Relaxed structures: Y2BNBr2

In a sheet of Y2BNBr2, one N atom in 4 was replaced by C, O or P. All runs used one cell of 24 atoms, in which the atoms and the in-plane lattice relaxed.

A sheet of Y2BNBr2, relaxed in PBE (Quantum ESPRESSO):
24
Lattice="8.1082 0.0616 0 -3.6264 6.6957 0 0 0 19.739" pbc="T T F"
Br 1.291 0.699 6.524
Br 5.345 0.73 6.524
Br -0.522 4.047 6.524
Br 3.532 4.078 6.524
Y 1.413 2.93 8.385
Y 5.468 2.961 8.385
Y -0.4 6.278 8.385
Y 3.654 6.309 8.385
N -0.361 1.969 9.402
N 3.693 2 9.402
N -2.175 5.317 9.402
N 1.879 5.348 9.402
B 2.697 1.46 10.153
B 6.751 1.491 10.153
B 0.883 4.808 10.153
B 4.937 4.839 10.153
Y 0.836 0.453 11.313
Y 4.89 0.484 11.313
Y -0.977 3.801 11.313
Y 3.077 3.831 11.313
Br 0.847 2.624 13.196
Br 4.901 2.655 13.196
Br -0.966 5.972 13.196
Br 3.088 6.002 13.196

C substituting for N in a sheet of Y2BNBr2, 1 in 4, relaxed in PBE (Quantum ESPRESSO):
24
Lattice="8.0064 -0.0201 0 -3.6487 6.7368 0 0 0 19.739" pbc="T T F"
Br 1.304 0.689 6.479
Br 5.328 0.707 6.481
Br -0.535 4.083 6.479
Br 3.577 4.116 6.468
Y 1.447 2.962 8.296
Y -0.417 6.309 8.348
Y 5.425 2.897 8.378
Y 3.566 6.329 8.378
N 3.52 1.904 9.214
N 1.694 5.276 9.214
C -0.353 1.987 9.439
N -2.182 5.353 9.441
B 6.598 1.396 10.21
B 2.673 1.458 10.18
B 0.857 4.811 10.18
B 4.809 4.783 10.153
Y 4.712 0.374 11.434
Y 0.799 0.46 11.357
Y -1.003 3.786 11.357
Y 2.926 3.763 11.388
Br 4.811 2.615 13.25
Br 2.994 5.969 13.25
Br 0.803 2.613 13.261
Br -1.062 5.96 13.259

O substituting for N in a sheet of Y2BNBr2, 1 in 4, relaxed in PBE (Quantum ESPRESSO):
24
Lattice="8.0142 -0.0478 0 -3.6754 6.786 0 0 0 19.739" pbc="T T F"
Br 5.15 0.595 6.515
Br 1.334 0.67 6.502
Br -0.547 4.145 6.502
Br 3.32 3.992 6.619
Y 5.37 2.926 8.376
Y -0.515 6.304 8.408
Y 3.547 6.291 8.376
O -0.755 1.785 8.547
Y 1.231 2.861 8.457
N -2.373 5.297 9.316
N 3.644 1.997 9.501
N 1.826 5.354 9.501
B 7.093 1.648 9.983
B 2.621 1.399 10.183
B 0.766 4.824 10.183
B 4.816 4.803 10.271
Y 4.973 0.499 11.203
Y 2.926 3.779 11.404
Y 0.82 0.418 11.504
Y -1.04 3.851 11.504
Br 4.856 2.573 13.217
Br 2.971 6.054 13.217
Br 0.863 2.661 13.348
Br -0.832 6.132 13.257

P substituting for N in a sheet of Y2BNBr2, 1 in 4, relaxed in PBE (Quantum ESPRESSO) (doubtful):
24
Lattice="7.9362 -0.1111 0 -3.6931 6.8187 0 0 0 19.739" pbc="T T F"
Br 3.792 4.259 6.293
Br 1.28 0.655 6.417
Br -0.599 4.124 6.417
Br 5.3 0.666 6.509
Y 1.75 3.152 7.782
Y -0.486 6.351 8.343
Y 5.351 2.788 8.492
Y 3.412 6.368 8.492
N 3.29 1.95 9.085
N 1.585 5.099 9.085
N -2.286 5.376 9.463
P 0.149 2.285 9.657
B 2.527 1.395 10.108
B 0.702 4.764 10.108
B 4.669 4.734 10.211
B 6.518 1.326 10.252
Y 2.703 3.669 11.309
Y 4.653 0.315 11.471
Y 0.718 0.367 11.537
Y -1.147 3.811 11.537
Br 4.603 2.558 13.289
Br 2.811 5.867 13.289
Br 0.728 2.599 13.363
Br -1.107 6.015 13.382
